Relaxed structures: NbP

Films of NbP with (110) faces were cut to different thicknesses. Each has the bulk's composition, and bare surfaces. The in-plane lattice was held at the bulk's, and all atoms relaxed.

The (110) surface of NbP (I41md), 8.3 Å film, relaxed in PBE (VASP):
14
Lattice="6.1859 0.0001 0 -1.8064 4.3686 0 0 0 20.0911" pbc="T T F"
P 4.023 0.346 6.43
Nb 2.24 2.183 6.703
P -0.092 2.515 7.563
Nb 4.347 4.353 7.763
Nb 1.27 4.356 8.821
P 3.055 2.57 8.92
P 0.893 0.369 10.046
Nb -0.868 2.199 10.046
P 3.978 0.338 11.171
Nb 2.169 2.181 11.27
Nb 4.346 4.357 12.329
P -0.095 2.523 12.528
Nb 3.128 0.036 13.388
P 3.093 2.596 13.661
